Relaxed structures: CrMoN2

Biaxial strain was applied to CrMoN2 in the (0001) plane. Positive strain is tensile. The atoms and the rest of the lattice relaxed, so that the only stress is the imposed one.

CrMoN2 (P3m1), -0.5% biaxial strain in the (0001) plane, relaxed in PBEsol (VASP):
{"group": "P3m1", "cell": {"a": 2.747, "c": 10.788}, "sites": [["Cr", "1a", 0, 0, 0.7597], ["Cr", "1a", 0, 0, 0.9916], ["Mo", "1a", 0, 0, 0.2405], ["Mo", "1a", 0, 0, 0.5083], ["N", "1b", "1/3", "2/3", 0.6435], ["N", "1b", "1/3", "2/3", 0.8758], ["N", "1c", "2/3", "1/3", 0.1117], ["N", "1c", "2/3", "1/3", 0.369]]}

CrMoN2 (P3m1), -1% biaxial strain in the (0001) plane, relaxed in PBEsol (VASP):
{"group": "P3m1", "cell": {"a": 2.733, "c": 10.815}, "sites": [["Cr", "1a", 0, 0, 0.7597], ["Cr", "1a", 0, 0, 0.9916], ["Mo", "1a", 0, 0, 0.2405], ["Mo", "1a", 0, 0, 0.5083], ["N", "1b", "1/3", "2/3", 0.6437], ["N", "1b", "1/3", "2/3", 0.8756], ["N", "1c", "2/3", "1/3", 0.1115], ["N", "1c", "2/3", "1/3", 0.3691]]}

CrMoN2 (P3m1), -1.5% biaxial strain in the (0001) plane, relaxed in PBEsol (VASP):
{"group": "P3m1", "cell": {"a": 2.719, "c": 10.843}, "sites": [["Cr", "1a", 0, 0, 0.7596], ["Cr", "1a", 0, 0, 0.9916], ["Mo", "1a", 0, 0, 0.2405], ["Mo", "1a", 0, 0, 0.5083], ["N", "1b", "1/3", "2/3", 0.6439], ["N", "1b", "1/3", "2/3", 0.8755], ["N", "1c", "2/3", "1/3", 0.1114], ["N", "1c", "2/3", "1/3", 0.3692]]}

CrMoN2 (P3m1), -1.5% biaxial strain in the (0001) plane, other dimensions held, relaxed in PBEsol (VASP):
{"group": "P3m1", "cell": {"a": 2.719, "c": 10.76}, "sites": [["Cr", "1a", 0, 0, 0.7597], ["Cr", "1a", 0, 0, 0.9916], ["Mo", "1a", 0, 0, 0.2404], ["Mo", "1a", 0, 0, 0.5083], ["N", "1b", "1/3", "2/3", 0.6439], ["N", "1b", "1/3", "2/3", 0.8756], ["N", "1c", "2/3", "1/3", 0.1111], ["N", "1c", "2/3", "1/3", 0.3694]]}
